Relaxed structures: Ti4Nb3

One point defect at a time was put into Ti4Nb3: Ti vacancy (site 2 of 4); Nb vacancy (site 1 of 3); Nb vacancy (site 2 of 3). The perfect cell has 28 atoms. Its lattice was held, and the atoms relaxed.

Ti4Nb3 (P21/m), relaxed in r2SCAN+D3(BJ)-ATM:
{"group": "P2_1/m", "cell": {"a": 7.286, "b": 4.49, "c": 8.068, "beta": 113.13}, "sites": [["Nb", "2e", 0.2018, 0.75, 0.3239], ["Nb", "2e", 0.3584, 0.25, 0.5339], ["Nb", "2e", 0.4852, 0.75, 0.7518], ["Ti", "2e", 0.0566, 0.75, 0.6134], ["Ti", "2e", 0.0935, 0.25, 0.1006], ["Ti", "2e", 0.2341, 0.25, 0.8133], ["Ti", "2e", 0.3372, 0.75, 0.0383]]}

A neutral Ti vacancy (site 2 of 4) in Ti4Nb3 (P21/m), 28-atom cell, relaxed in r2SCAN:
27
Lattice="-4.1989 0 -7.4076 7.316 4.5068 -0.0677 7.316 -4.5068 -0.0677" pbc="T T T"
Ti 5.499 1.211 -7.273
Ti -1.817 1.042 -7.206
Ti 3.653 3.38 -6.982
Ti 3.571 -1.127 -6.621
Ti 8.062 1.211 -6.252
Ti 0.746 1.043 -6.184
Nb 6.178 -1.127 -5.651
Nb 6.066 3.38 -5.505
Nb 3.607 -3.425 -5.107
Nb 3.607 1.172 -5.107
Ti 1.583 -1.127 -4.709
Ti 8.747 -1.127 -4.614
Nb 6.449 -3.344 -3.992
Nb 6.449 1.09 -3.992
Nb 4.031 -1.127 -3.481
Nb 4.049 3.38 -3.519
Ti 1.771 0.78 -2.655
Ti 9.087 1.474 -2.723
Nb 6.678 -1.127 -2.515
Nb 6.931 3.38 -2.36
Nb 11.734 0.997 -1.986
Nb 4.418 1.256 -1.918
Ti 9.42 -1.127 -1.515
Ti 6.976 -3.249 -0.771
Ti 6.976 0.996 -0.771
Ti 4.292 -1.127 -0.529
Ti 12.383 -1.127 -0.316

A neutral Ti vacancy (site 2 of 4) in Ti4Nb3 (P21/m), 28-atom cell, relaxed in PBEsol:
27
Lattice="-4.1499 0 -7.3124 7.1769 4.5028 -0.0364 7.1769 -4.5028 -0.0364" pbc="T T T"
Ti -1.794 1.071 -7.093
Ti 5.383 1.181 -7.129
Ti 3.554 3.377 -6.866
Ti 3.422 -1.126 -6.524
Ti 0.735 1.057 -6.063
Ti 7.912 1.194 -6.099
Nb 6.009 -1.126 -5.532
Nb 5.904 3.377 -5.41
Nb 3.522 -3.403 -5.025
Nb 3.522 1.152 -5.025
Ti 1.477 -1.126 -4.609
Ti 8.562 -1.126 -4.507
Nb 6.301 -3.344 -3.91
Nb 6.301 1.092 -3.91
Nb 3.943 -1.126 -3.417
Nb 3.944 3.377 -3.45
Ti 8.914 1.448 -2.663
Ti 1.737 0.804 -2.626
Nb 6.565 -1.126 -2.414
Nb 6.786 3.377 -2.307
Nb 11.517 1.016 -1.915
Nb 4.34 1.236 -1.879
Ti 9.251 -1.126 -1.447
Ti 6.853 -3.269 -0.737
Ti 6.853 1.018 -0.737
Ti 4.248 -1.126 -0.477
Ti 12.082 -1.126 -0.273

A neutral Ti vacancy (site 2 of 4) in Ti4Nb3 (P21/m), 28-atom cell, relaxed in r2SCAN+D3(BJ)-ATM:
27
Lattice="-4.1831 0 -7.382 7.2859 4.4897 -0.066 7.2859 -4.4897 -0.066" pbc="T T T"
Ti -1.808 1.038 -7.182
Ti 5.478 1.207 -7.248
Ti 3.637 3.367 -6.96
Ti 3.543 -1.122 -6.598
Ti 0.747 1.038 -6.16
Ti 8.033 1.207 -6.226
Nb 6.146 -1.122 -5.634
Nb 6.037 3.367 -5.486
Nb 3.589 -3.412 -5.091
Nb 3.589 1.167 -5.091
Ti 1.569 -1.122 -4.687
Ti 8.711 -1.122 -4.596
Nb 6.422 -3.331 -3.978
Nb 6.422 1.086 -3.978
Nb 4.011 -1.122 -3.468
Nb 4.027 3.367 -3.503
Ti 9.05 1.466 -2.713
Ti 1.764 0.779 -2.647
Nb 6.656 -1.122 -2.5
Nb 6.904 3.367 -2.351
Nb 11.687 0.995 -1.975
Nb 4.401 1.25 -1.909
Ti 9.384 -1.122 -1.502
Ti 6.949 -3.236 -0.768
Ti 6.949 0.991 -0.768
Ti 4.279 -1.122 -0.525
Ti 12.328 -1.122 -0.309

A neutral Nb vacancy (site 1 of 3) in Ti4Nb3 (P21/m), 28-atom cell, relaxed in r2SCAN:
27
Lattice="-4.1989 0 -7.4076 7.316 4.5068 -0.0677 7.316 -4.5068 -0.0677" pbc="T T T"
Ti -1.777 1.016 -7.173
Ti 5.539 1.237 -7.241
Ti 3.399 -1.127 -6.816
Ti 3.436 3.38 -6.75
Ti 1.079 1.04 -5.976
Ti 8.395 1.214 -6.044
Nb 5.991 -1.127 -5.731
Nb -1.273 -1.127 -5.503
Nb 3.728 -3.241 -4.93
Nb 3.728 0.988 -4.93
Ti 8.689 -1.127 -4.847
Ti 1.715 -1.127 -4.391
Nb 6.379 -3.412 -4.057
Nb 6.379 1.159 -4.057
Nb 4.008 3.38 -3.514
Ti 8.873 0.949 -2.947
Ti 1.557 1.304 -2.879
Nb 6.399 -1.127 -2.635
Nb 6.873 3.38 -2.399
Nb 4.293 1.071 -1.972
Nb 11.609 1.183 -2.04
Ti 2.409 -1.127 -1.634
Ti 9.663 -1.127 -1.307
Ti 6.873 -3.334 -0.887
Ti 6.873 1.081 -0.887
Ti 12.283 -1.127 -0.347
Ti 4.872 -1.127 -0.201

A neutral Nb vacancy (site 1 of 3) in Ti4Nb3 (P21/m), 28-atom cell, relaxed in PBEsol:
27
Lattice="-4.1499 0 -7.3124 7.1769 4.5028 -0.0364 7.1769 -4.5028 -0.0364" pbc="T T T"
Ti -1.749 1.034 -7.081
Ti 5.428 1.217 -7.117
Ti 3.29 -1.126 -6.707
Ti 3.344 3.377 -6.636
Ti 1.01 1.069 -5.892
Ti 8.187 1.183 -5.928
Nb 5.835 -1.126 -5.589
Nb 5.875 3.377 -5.465
Nb 3.615 -3.246 -4.875
Nb 3.615 0.994 -4.875
Ti 8.5 -1.126 -4.685
Ti 1.619 -1.126 -4.352
Nb 6.237 -3.406 -3.964
Nb 6.237 1.154 -3.964
Nb 3.928 3.377 -3.444
Ti 8.715 0.985 -2.871
Ti 1.538 1.267 -2.834
Nb 6.314 -1.126 -2.519
Nb 6.713 3.377 -2.339
Nb 4.232 1.086 -1.909
Nb 11.409 1.165 -1.946
Ti 2.383 -1.126 -1.627
Ti 9.444 -1.126 -1.287
Ti 6.774 -3.345 -0.823
Ti 6.774 1.094 -0.823
Ti 12.03 -1.126 -0.28
Ti 4.755 -1.126 -0.161

A neutral Nb vacancy (site 1 of 3) in Ti4Nb3 (P21/m), 28-atom cell, relaxed in r2SCAN+D3(BJ)-ATM:
27
Lattice="-4.1831 0 -7.382 7.2859 4.4897 -0.066 7.2859 -4.4897 -0.066" pbc="T T T"
Ti -1.769 1.013 -7.151
Ti 5.516 1.232 -7.217
Ti 3.392 -1.122 -6.796
Ti 3.421 3.367 -6.724
Ti 1.067 1.044 -5.955
Ti 8.353 1.201 -6.021
Nb 5.972 -1.122 -5.712
Nb -1.272 -1.122 -5.487
Nb 3.707 -3.217 -4.912
Nb 3.707 0.972 -4.912
Ti 8.655 -1.122 -4.822
Ti 1.696 -1.122 -4.384
Nb 6.35 -3.397 -4.041
Nb 6.35 1.152 -4.041
Nb 3.992 3.367 -3.502
Ti 8.835 0.948 -2.934
Ti 1.55 1.297 -2.868
Nb 6.366 -1.122 -2.62
Nb 6.845 3.367 -2.388
Nb 4.279 1.066 -1.959
Nb 11.565 1.179 -2.025
Ti 2.404 -1.122 -1.637
Ti 9.621 -1.122 -1.309
Ti 6.851 -3.323 -0.875
Ti 6.851 1.078 -0.875
Ti 12.234 -1.122 -0.345
Ti 4.849 -1.122 -0.19

A neutral Nb vacancy (site 2 of 3) in Ti4Nb3 (P21/m), 28-atom cell, relaxed in r2SCAN:
27
Lattice="-4.1989 0 -7.4076 7.316 4.5068 -0.0677 7.316 -4.5068 -0.0677" pbc="T T T"
Ti 5.772 0.853 -7.044
Ti -1.544 1.4 -6.977
Ti 3.046 3.38 -6.647
Ti 3.677 -1.127 -6.499
Ti 1.159 0.978 -6.164
Ti 8.475 1.275 -6.232
Nb -1.291 -1.127 -5.659
Nb 3.681 -3.42 -5.063
Nb 3.681 1.167 -5.063
Ti 8.152 -1.127 -4.856
Ti 1.448 -1.127 -4.372
Nb 6.368 -3.407 -4.107
Nb 6.368 1.154 -4.107
Nb 4.041 3.38 -3.531
Nb 4.059 -1.127 -3.39
Ti 9.001 1.057 -3.203
Ti 1.685 1.197 -3.136
Nb 6.671 -1.127 -2.444
Nb 6.811 3.38 -2.377
Nb 11.698 1.056 -1.928
Nb 4.382 1.198 -1.86
Ti 9.313 -1.127 -1.531
Ti 2.031 -1.127 -1.274
Ti 7.317 -3.297 -0.886
Ti 7.317 1.044 -0.886
Ti 4.738 -1.127 -0.461
Ti 11.927 -1.127 -0.246

A neutral Nb vacancy (site 2 of 3) in Ti4Nb3 (P21/m), 28-atom cell, relaxed in PBEsol:
27
Lattice="-4.1499 0 -7.3124 7.1769 4.5028 -0.0364 7.1769 -4.5028 -0.0364" pbc="T T T"
Ti 5.604 0.852 -6.91
Ti -1.573 1.399 -6.874
Ti 3.512 -1.126 -6.452
Ti 2.998 3.377 -6.517
Ti 1.093 1.004 -6.07
Ti 8.27 1.247 -6.106
Nb -1.296 -1.126 -5.558
Nb 3.577 -3.405 -4.963
Nb 3.577 1.153 -4.963
Ti 7.983 -1.126 -4.735
Ti 1.393 -1.126 -4.356
Nb 6.225 -3.422 -3.99
Nb 6.225 1.171 -3.99
Nb 3.969 -1.126 -3.351
Nb 3.965 3.377 -3.446
Ti 8.83 1.086 -3.099
Ti 1.654 1.165 -3.062
Nb 6.565 -1.126 -2.39
Nb 6.678 3.377 -2.31
Nb 11.466 1.078 -1.841
Nb 4.289 1.173 -1.805
Ti 9.156 -1.126 -1.491
Ti 2.015 -1.126 -1.249
Ti 7.154 -3.316 -0.858
Ti 7.154 1.065 -0.858
Ti 4.728 -1.126 -0.397
Ti 11.701 -1.126 -0.201

A neutral Nb vacancy (site 2 of 3) in Ti4Nb3 (P21/m), 28-atom cell, relaxed in r2SCAN+D3(BJ)-ATM:
27
Lattice="-4.1831 0 -7.382 7.2859 4.4897 -0.066 7.2859 -4.4897 -0.066" pbc="T T T"
Ti 5.746 0.849 -7.018
Ti -1.54 1.396 -6.952
Ti 3.036 3.367 -6.624
Ti 3.656 -1.122 -6.478
Ti 8.438 1.272 -6.21
Ti 1.152 0.973 -6.144
Nb -1.287 -1.122 -5.642
Nb 3.662 -3.405 -5.047
Nb 3.662 1.161 -5.047
Ti 8.121 -1.122 -4.834
Ti 1.439 -1.122 -4.358
Nb 6.341 -3.388 -4.093
Nb 6.341 1.144 -4.093
Nb 4.022 3.367 -3.518
Nb 4.041 -1.122 -3.38
Ti 8.964 1.056 -3.187
Ti 1.679 1.189 -3.121
Nb 6.644 -1.122 -2.43
Nb 6.781 3.367 -2.366
Nb 11.648 1.053 -1.916
Nb 4.363 1.191 -1.85
Ti 9.279 -1.122 -1.526
Ti 2.023 -1.122 -1.267
Ti 7.287 -3.286 -0.882
Ti 7.287 1.042 -0.882
Ti 4.722 -1.122 -0.452
Ti 11.879 -1.122 -0.239
